Crystal record: Be3Zn3Se3Te2S (P31m)

This crystal was derived from CdZnSeTe (P3m1; itself made from Cd2SeTe by substitution) by replacing Cd by Be, then replacing 33.3% of the Te by S in an ordered pattern.

The geometry is from PBEsol (VASP, 450 eV cutoff) under symmetry constraints. Single-point runs followed with the hybrid HSE06@PBE (GPAW). Values from the machine-learned potential MACE-MPA-0 follow a separate relaxation.

Computing times, on virtual CPUs of a shared server
Method | k-points | One run
PBEsol (VASP) | 4×5×5 | not given
r2SCAN (GPAW) | 4×5×5 | 20 min on 4 CPUs
HSE06@PBE (GPAW) | 2×3×3 | 2.9 min on 2 CPUs
MACE-MPA-0 | n/a | under 1 s on 1 CPU
One run is the wall time to compute the 12-atom cell from scratch, at fixed geometry with those k-points, plus any analysis of its bands, orbitals and charges, which differs between methods.

The HSE06@PBE k-mesh misses a band edge, which was reached by a step of 0.33 eV along the PBEsol bands. Spin-orbit coupling is left out of the properties listed below, though the crystal holds Te. In PBEsol, the conduction edge lies off the points of symmetry and was only roughly located, which at times puts the electron mass 10% or more off.

The crystal is trigonal (P31m). Its primitive cell in fractional coordinates:
a, b, c = 6.413, 6.704, 6.704 Å; α, β, γ = 120°, 90°, 90°
Zn 0.487 0.0306 0
Zn 0.487 0.3333 0.6973
Zn 0.487 0.636 0.3027
Se 0.1088 0.0077 0
Se 0.1088 0.3333 0.6744
Se 0.1088 0.6589 0.3256
Be 0.9804 0.3333 0
Be 0.0198 0.6667 0.6667
Be 0.0198 0 0.3333
S 0.6505 0.3333 0
Te 0.6431 0.6667 0.6667
Te 0.6431 0 0.3333

Method | Band gap (eV) | Volume per atom (Å³) | Bulk modulus (GPa) | Harmonic-mean electron mass (m_e)
PBEsol | 1.92 | 20.80 | 65 | 0.447
HSE06@PBE | 2.90 | n/a | n/a | n/a
MACE-MPA-0 | n/a | 21.84 | 61 | n/a

In PBEsol the gap is indirect; the valence edge is mainly Te p and S p. Local-orbital RPBE in the program SIESTA disagrees on the harmonic-mean electron mass, giving 0.173 m_e.

At 0 K, PBEsol finds no imaginary vibration at the zone centre.